Relaxed structures: GeSi7

In GeSi7, every Ge atom was replaced by C or Sn. Each began in the structure of GeSi7, and the atoms and the lattice relaxed within its symmetry.

GeSi7 (Pmm2), relaxed in PBE:
{"group": "Pmm2", "cell": {"a": 3.892, "b": 7.78, "c": 5.498}, "sites": [["Ge", "1c", 0.5, 0, 0.0004], ["Si", "1a", 0, 0, 0.2585], ["Si", "1b", 0, 0.5, 0.2474], ["Si", "1d", 0.5, 0.5, 0.9997], ["Si", "2g", 0, 0.2523, 0.5], ["Si", "2h", 0.5, 0.2542, 0.747]]}

CSi7 (Pmm2), relaxed in PBE:
{"group": "Pmm2", "cell": {"a": 3.65, "b": 7.388, "c": 5.192}, "sites": [["C", "1c", 0.5, 0, 0.993], ["Si", "1a", 0, 0, 0.1861], ["Si", "1b", 0, 0.5, 0.2763], ["Si", "1d", 0.5, 0.5, 0.9989], ["Si", "2g", 0, 0.2286, 0.4979], ["Si", "2h", 0.5, 0.2133, 0.775]]}

SnSi7 (Pmm2), relaxed in PBE:
{"group": "Pmm2", "cell": {"a": 3.962, "b": 7.935, "c": 5.617}, "sites": [["Si", "1a", 0, 0, 0.288], ["Si", "1b", 0, 0.5, 0.239], ["Si", "1d", 0.5, 0.5, 0.9985], ["Si", "2g", 0, 0.2602, 0.4998], ["Si", "2h", 0.5, 0.2681, 0.7375], ["Sn", "1c", 0.5, 0, 0.9999]]}

SnSi7 (Pmm2), held on the lattice of GeSi7, relaxed in PBE:
{"group": "Pmm2", "cell": {"a": 3.892, "b": 7.78, "c": 5.498}, "sites": [["Si", "1a", 0, 0, 0.2892], ["Si", "1b", 0, 0.5, 0.2386], ["Si", "1d", 0.5, 0.5, 0.9999], ["Si", "2g", 0, 0.2606, 0.4998], ["Si", "2h", 0.5, 0.2685, 0.7369], ["Sn", "1c", 0.5, 0, 0.999]]}
